Relaxed structures: AuCu3

In AuCu3, one Au atom in 8 was replaced by Li, Mn or Ga. All runs used one cell of 32 atoms, in which the atoms and the lattice relaxed.

AuCu3 (Pm-3m), relaxed in HSE03:
{"group": "Pm-3m", "cell": {"a": 3.777}, "sites": [["Au", "1a", 0, 0, 0], ["Cu", "3c", 0, 0.5, 0.5]]}

Li substituting for Au in AuCu3 (Pm-3m), 1 in 8, relaxed in r2SCAN:
{"group": "Pm-3m", "cell": {"a": 7.445}, "sites": [["Au", "1b", 0.5, 0.5, 0.5], ["Au", "3c", 0, 0.5, 0.5], ["Au", "3d", 0, 0, 0.5], ["Cu", "12i", 0, 0.2459, 0.2459], ["Cu", "12j", 0.2496, 0.2496, 0.5], ["Li", "1a", 0, 0, 0]]}

Li substituting for Au in AuCu3 (Pm-3m), 1 in 8, relaxed in PBEsol:
{"group": "Pm-3m", "cell": {"a": 7.405}, "sites": [["Au", "1b", 0.5, 0.5, 0.5], ["Au", "3c", 0, 0.5, 0.5], ["Au", "3d", 0, 0, 0.5], ["Cu", "12i", 0, 0.2462, 0.2462], ["Cu", "12j", 0.2495, 0.2495, 0.5], ["Li", "1a", 0, 0, 0]]}

Li substituting for Au in AuCu3 (Pm-3m), 1 in 8, relaxed in HSE06:
{"group": "Pm-3m", "cell": {"a": 7.526}, "sites": [["Au", "1b", 0.5, 0.5, 0.5], ["Au", "3c", 0, 0.5, 0.5], ["Au", "3d", 0, 0, 0.5], ["Cu", "12i", 0, 0.2469, 0.2469], ["Cu", "12j", 0.2496, 0.2496, 0.5], ["Li", "1a", 0, 0, 0]]}

Li substituting for Au in AuCu3 (Pm-3m), 1 in 8, relaxed in HSE03:
{"group": "Pm-3m", "cell": {"a": 7.53}, "sites": [["Au", "1b", 0.5, 0.5, 0.5], ["Au", "3c", 0, 0.5, 0.5], ["Au", "3d", 0, 0, 0.5], ["Cu", "12i", 0, 0.2469, 0.2469], ["Cu", "12j", 0.2496, 0.2496, 0.5], ["Li", "1a", 0, 0, 0]]}

Mn substituting for Au in AuCu3 (Pm-3m), 1 in 8, spin-polarized, relaxed in r2SCAN:
{"group": "Pm-3m", "cell": {"a": 7.457}, "sites": [["Au", "1b", 0.5, 0.5, 0.5], ["Au", "3c", 0, 0.5, 0.5], ["Au", "3d", 0, 0, 0.5], ["Cu", "12i", 0, 0.2468, 0.2468], ["Cu", "12j", 0.2499, 0.2499, 0.5], ["Mn", "1a", 0, 0, 0]]}

Mn substituting for Au in AuCu3 (Pm-3m), 1 in 8, spin-polarized, relaxed in PBEsol:
{"group": "Pm-3m", "cell": {"a": 7.409}, "sites": [["Au", "1b", 0.5, 0.5, 0.5], ["Au", "3c", 0, 0.5, 0.5], ["Au", "3d", 0, 0, 0.5], ["Cu", "12i", 0, 0.2461, 0.2461], ["Cu", "12j", 0.2497, 0.2497, 0.5], ["Mn", "1a", 0, 0, 0]]}

Mn substituting for Au in AuCu3 (Pm-3m), 1 in 8, spin-polarized, relaxed in HSE06:
{"group": "Pm-3m", "cell": {"a": 7.543}, "sites": [["Au", "1b", 0.5, 0.5, 0.5], ["Au", "3c", 0, 0.5, 0.5], ["Au", "3d", 0, 0, 0.5], ["Cu", "12i", 0, 0.2485, 0.2485], ["Cu", "12j", 0.25, 0.25, 0.5], ["Mn", "1a", 0, 0, 0]]}

Mn substituting for Au in AuCu3 (Pm-3m), 1 in 8, spin-polarized, relaxed in HSE03:
{"group": "Pm-3m", "cell": {"a": 7.547}, "sites": [["Au", "1b", 0.5, 0.5, 0.5], ["Au", "3c", 0, 0.5, 0.5], ["Au", "3d", 0, 0, 0.5], ["Cu", "12i", 0, 0.2484, 0.2484], ["Cu", "12j", 0.25, 0.25, 0.5], ["Mn", "1a", 0, 0, 0]]}

Ga substituting for Au in AuCu3 (Pm-3m), 1 in 8, relaxed in r2SCAN:
{"group": "Pm-3m", "cell": {"a": 7.454}, "sites": [["Au", "1b", 0.5, 0.5, 0.5], ["Au", "3c", 0, 0.5, 0.5], ["Au", "3d", 0, 0, 0.5], ["Cu", "12i", 0, 0.2464, 0.2464], ["Cu", "12j", 0.2497, 0.2497, 0.5], ["Ga", "1a", 0, 0, 0]]}

Ga substituting for Au in AuCu3 (Pm-3m), 1 in 8, relaxed in PBEsol:
{"group": "Pm-3m", "cell": {"a": 7.414}, "sites": [["Au", "1b", 0.5, 0.5, 0.5], ["Au", "3c", 0, 0.5, 0.5], ["Au", "3d", 0, 0, 0.5], ["Cu", "12i", 0, 0.2467, 0.2467], ["Cu", "12j", 0.2497, 0.2497, 0.5], ["Ga", "1a", 0, 0, 0]]}

Ga substituting for Au in AuCu3 (Pm-3m), 1 in 8, relaxed in HSE06:
{"group": "Pm-3m", "cell": {"a": 7.534}, "sites": [["Au", "1b", 0.5, 0.5, 0.5], ["Au", "3c", 0, 0.5, 0.5], ["Au", "3d", 0, 0, 0.5], ["Cu", "12i", 0, 0.247, 0.247], ["Cu", "12j", 0.2497, 0.2497, 0.5], ["Ga", "1a", 0, 0, 0]]}

Ga substituting for Au in AuCu3 (Pm-3m), 1 in 8, relaxed in HSE03:
{"group": "Pm-3m", "cell": {"a": 7.539}, "sites": [["Au", "1b", 0.5, 0.5, 0.5], ["Au", "3c", 0, 0.5, 0.5], ["Au", "3d", 0, 0, 0.5], ["Cu", "12i", 0, 0.247, 0.247], ["Cu", "12j", 0.2497, 0.2497, 0.5], ["Ga", "1a", 0, 0, 0]]}
